Trigonal Ni2ZnSn4 from first principles

Ni2ZnSn4 was modelled from Co2ZnSn4 (R-3m) by replacing Co by Ni.

Method
r2SCAN: meta-GGA DFT (our DFT code), gave the structure
PBEsol: plane-wave DFT (our DFT code), relaxed for itself
PET-OMat-S: machine-learned potential, relaxed for itself
HISS: hybrid DFT (our DFT code), at the r2SCAN geometry

Computing times, on virtual CPUs of a shared AMD EPYC server
Method | k-points | One run
r2SCAN (our DFT code) | 11×11×11 | 1.9 min on 1 CPU
r2SCAN (VASP) | 11×11×11 | not given
PBEsol (our DFT code) | 11×11×11 | 73 s on 1 CPU
OFR2 (VASP) | 11×11×11 | not given
LAK (VASP) | 11×11×11 | not given
HSE06 (our DFT code) | 9×9×9 | 43 s on 16 CPUs
HISS (our DFT code) | 9×9×9 | 50 s on 16 CPUs
PET-OMat-S | n/a | under 1 s on 1 CPU
One run is the wall time to compute the 7-atom cell from scratch, at fixed geometry with those k-points, plus any analysis of its bands, orbitals and charges, which differs between methods.

The properties listed below are for a state with no moment on Ni. HISS tends to make a metal's bands too wide and its moments too large, so a GGA is often nearer to measurement. HISS is a doubly range-separated hybrid on PBE, with exact exchange only at middle range. The density of states is a broadened average over interpolated bands, and can be 20% or more from the value at the Fermi level itself.

Structure
The crystal is trigonal (R-3m). Its primitive cell in POSCAR format:
Ni2ZnSn4
1.0
-4.2701 0 0
2.135 -3.698 0
2.135 1.2327 8.6156
Ni Zn Sn
2 1 4
Direct
0.1943 0.0972 0.2915
0.8057 0.9028 0.7085
0 0 0
0.4034 0.2017 0.6051
0.5966 0.7983 0.3949
0.7782 0.3891 0.1673
0.2218 0.6109 0.8327

Properties
Formation energy (eV/atom): r2SCAN gives −0.129, PBEsol gives −0.215, PET-OMat-S gives −0.174
Volume per atom (Å³): r2SCAN gives 19.44, PBEsol gives 19.15, PET-OMat-S gives 20.07
Bulk modulus (GPa): PET-OMat-S gives 75
Density of states at E_F (states/eV per atom): r2SCAN gives 0.37, PBEsol gives 0.38, HISS gives 0.29
Highest phonon at Γ (cm⁻¹): PBEsol gives 213, PET-OMat-S gives 202

It has no band gap in r2SCAN, and the states at the Fermi level are mainly Sn p and Ni d. It has none in HSE06 or HISS either.

Stability
At 0 K, PBEsol finds no imaginary vibration at the zone centre.